Relaxed structures: SiGeO4

One point defect at a time was put into SiGeO4: O vacancy (next to 2 Ge and 1 Si); Ge vacancy. The perfect cell has 24 atoms. Its lattice was held, and the atoms relaxed.

A neutral O vacancy (next to 2 Ge and 1 Si) in SiGeO4 (Cmmm), 24-atom cell, relaxed in PBE (GPAW):
{"group": "Imm2", "cell": {"a": 6.207, "b": 11.236, "c": 6.144}, "sites": [["Ge", "4d", 0, 0.1154, 0.9801], ["Ge", "4d", 0, 0.3735, 0.0059], ["O", "2a", 0, 0, 0.2092], ["O", "2b", 0, 0.5, 0.2048], ["O", "2b", 0, 0.5, 0.801], ["O", "4d", 0, 0.2445, 0.2007], ["O", "4d", 0, 0.2521, 0.796], ["O", "8e", 0.1833, 0.1221, 0.5136], ["O", "8e", 0.1843, 0.3758, 0.4975], ["Si", "2a", 0, 0, 0.48], ["Si", "2b", 0, 0.5, 0.5022], ["Si", "4d", 0, 0.2504, 0.4977]]}

A neutral Ge vacancy in SiGeO4 (Cmmm), 24-atom cell, spin-polarized, relaxed in PBE (GPAW):
{"group": "Immm", "cell": {"a": 6.144, "b": 6.207, "c": 11.236}, "sites": [["Ge", "2c", 0, 0, 0.5], ["Ge", "4i", 0, 0, 0.2388], ["O", "4g", 0, 0.3274, 0], ["O", "4h", 0, 0.3132, 0.5], ["O", "8l", 0, 0.3122, 0.2468], ["O", "8m", 0.2013, 0, 0.3731], ["O", "8m", 0.2171, 0, 0.127], ["Si", "4j", 0, 0.5, 0.1264], ["Si", "4j", 0, 0.5, 0.3751]]}
